Relaxed structures: IrRh3

In IrRh3, one Rh atom in 24 (site 1 of 2) was replaced by Mn, Ru or Au. All runs used one cell of 32 atoms, in which the atoms and the lattice relaxed.

IrRh3 (I4/mmm), relaxed in r2SCAN+rVV10:
{"group": "I4/mmm", "cell": {"a": 3.797, "c": 7.6}, "sites": [["Ir", "2b", 0, 0, 0.5], ["Rh", "2a", 0, 0, 0], ["Rh", "4d", 0, 0.5, 0.25]]}

Mn substituting for Rh (site 1 of 2) in IrRh3 (I4/mmm), 1 in 24, spin-polarized, relaxed in r2SCAN:
{"group": "P4/mmm", "cell": {"a": 7.615, "c": 7.628}, "sites": [["Ir", "1b", 0, 0, 0.5], ["Ir", "1d", 0.5, 0.5, 0.5], ["Ir", "2e", 0, 0.5, 0.5], ["Ir", "4j", 0.2506, 0.2506, 0], ["Mn", "1a", 0, 0, 0], ["Rh", "1c", 0.5, 0.5, 0], ["Rh", "2f", 0, 0.5, 0], ["Rh", "4k", 0.25, 0.25, 0.5], ["Rh", "8s", 0, 0.2498, 0.2501], ["Rh", "8t", 0.2497, 0.5, 0.2503]]}

Mn substituting for Rh (site 1 of 2) in IrRh3 (I4/mmm), 1 in 24, spin-polarized, relaxed in PBEsol:
{"group": "P4/mmm", "cell": {"a": 7.569, "c": 7.586}, "sites": [["Ir", "1b", 0, 0, 0.5], ["Ir", "1d", 0.5, 0.5, 0.5], ["Ir", "2e", 0, 0.5, 0.5], ["Ir", "4j", 0.2485, 0.2485, 0], ["Mn", "1a", 0, 0, 0], ["Rh", "1c", 0.5, 0.5, 0], ["Rh", "2f", 0, 0.5, 0], ["Rh", "4k", 0.2499, 0.2499, 0.5], ["Rh", "8s", 0, 0.2487, 0.2491], ["Rh", "8t", 0.2497, 0.5, 0.2498]]}

Mn substituting for Rh (site 1 of 2) in IrRh3 (I4/mmm), 1 in 24, spin-polarized, relaxed in r2SCAN+rVV10:
{"group": "P4/mmm", "cell": {"a": 7.59, "c": 7.604}, "sites": [["Ir", "1b", 0, 0, 0.5], ["Ir", "1d", 0.5, 0.5, 0.5], ["Ir", "2e", 0, 0.5, 0.5], ["Ir", "4j", 0.2505, 0.2505, 0], ["Mn", "1a", 0, 0, 0], ["Rh", "1c", 0.5, 0.5, 0], ["Rh", "2f", 0, 0.5, 0], ["Rh", "4k", 0.2499, 0.2499, 0.5], ["Rh", "8s", 0, 0.2497, 0.25], ["Rh", "8t", 0.2497, 0.5, 0.2503]]}

Ru substituting for Rh (site 1 of 2) in IrRh3 (I4/mmm), 1 in 24, relaxed in r2SCAN:
{"group": "P4/mmm", "cell": {"a": 7.615, "c": 7.625}, "sites": [["Ir", "1b", 0, 0, 0.5], ["Ir", "1d", 0.5, 0.5, 0.5], ["Ir", "2e", 0, 0.5, 0.5], ["Ir", "4j", 0.249, 0.249, 0], ["Rh", "1c", 0.5, 0.5, 0], ["Rh", "2f", 0, 0.5, 0], ["Rh", "4k", 0.25, 0.25, 0.5], ["Rh", "8s", 0, 0.2488, 0.2489], ["Rh", "8t", 0.2498, 0.5, 0.2499], ["Ru", "1a", 0, 0, 0]]}

Ru substituting for Rh (site 1 of 2) in IrRh3 (I4/mmm), 1 in 24, relaxed in PBEsol:
{"group": "P4/mmm", "cell": {"a": 7.579, "c": 7.588}, "sites": [["Ir", "1b", 0, 0, 0.5], ["Ir", "1d", 0.5, 0.5, 0.5], ["Ir", "2e", 0, 0.5, 0.5], ["Ir", "4j", 0.2491, 0.2491, 0], ["Rh", "1c", 0.5, 0.5, 0], ["Rh", "2f", 0, 0.5, 0], ["Rh", "4k", 0.25, 0.25, 0.5], ["Rh", "8s", 0, 0.2489, 0.2489], ["Rh", "8t", 0.2499, 0.5, 0.2499], ["Ru", "1a", 0, 0, 0]]}

Ru substituting for Rh (site 1 of 2) in IrRh3 (I4/mmm), 1 in 24, relaxed in r2SCAN+rVV10:
{"group": "P4/mmm", "cell": {"a": 7.591, "c": 7.602}, "sites": [["Ir", "1b", 0, 0, 0.5], ["Ir", "1d", 0.5, 0.5, 0.5], ["Ir", "2e", 0, 0.5, 0.5], ["Ir", "4j", 0.2491, 0.2491, 0], ["Rh", "1c", 0.5, 0.5, 0], ["Rh", "2f", 0, 0.5, 0], ["Rh", "4k", 0.25, 0.25, 0.5], ["Rh", "8s", 0, 0.2488, 0.249], ["Rh", "8t", 0.2498, 0.5, 0.2499], ["Ru", "1a", 0, 0, 0]]}

Au substituting for Rh (site 1 of 2) in IrRh3 (I4/mmm), 1 in 24, relaxed in r2SCAN:
{"group": "P4/mmm", "cell": {"a": 7.637, "c": 7.642}, "sites": [["Au", "1a", 0, 0, 0], ["Ir", "1b", 0, 0, 0.5], ["Ir", "1d", 0.5, 0.5, 0.5], ["Ir", "2e", 0, 0.5, 0.5], ["Ir", "4j", 0.2545, 0.2545, 0], ["Rh", "1c", 0.5, 0.5, 0], ["Rh", "2f", 0, 0.5, 0], ["Rh", "4k", 0.2503, 0.2503, 0.5], ["Rh", "8s", 0, 0.2535, 0.2535], ["Rh", "8t", 0.2502, 0.5, 0.2508]]}

Au substituting for Rh (site 1 of 2) in IrRh3 (I4/mmm), 1 in 24, relaxed in PBEsol:
{"group": "P4/mmm", "cell": {"a": 7.6, "c": 7.604}, "sites": [["Au", "1a", 0, 0, 0], ["Ir", "1b", 0, 0, 0.5], ["Ir", "1d", 0.5, 0.5, 0.5], ["Ir", "2e", 0, 0.5, 0.5], ["Ir", "4j", 0.2542, 0.2542, 0], ["Rh", "1c", 0.5, 0.5, 0], ["Rh", "2f", 0, 0.5, 0], ["Rh", "4k", 0.2503, 0.2503, 0.5], ["Rh", "8s", 0, 0.2534, 0.2533], ["Rh", "8t", 0.2502, 0.5, 0.2508]]}

Au substituting for Rh (site 1 of 2) in IrRh3 (I4/mmm), 1 in 24, relaxed in r2SCAN+rVV10:
{"group": "P4/mmm", "cell": {"a": 7.613, "c": 7.617}, "sites": [["Au", "1a", 0, 0, 0], ["Ir", "1b", 0, 0, 0.5], ["Ir", "1d", 0.5, 0.5, 0.5], ["Ir", "2e", 0, 0.5, 0.5], ["Ir", "4j", 0.2543, 0.2543, 0], ["Rh", "1c", 0.5, 0.5, 0], ["Rh", "2f", 0, 0.5, 0], ["Rh", "4k", 0.2503, 0.2503, 0.5], ["Rh", "8s", 0, 0.2534, 0.2534], ["Rh", "8t", 0.2502, 0.5, 0.2508]]}
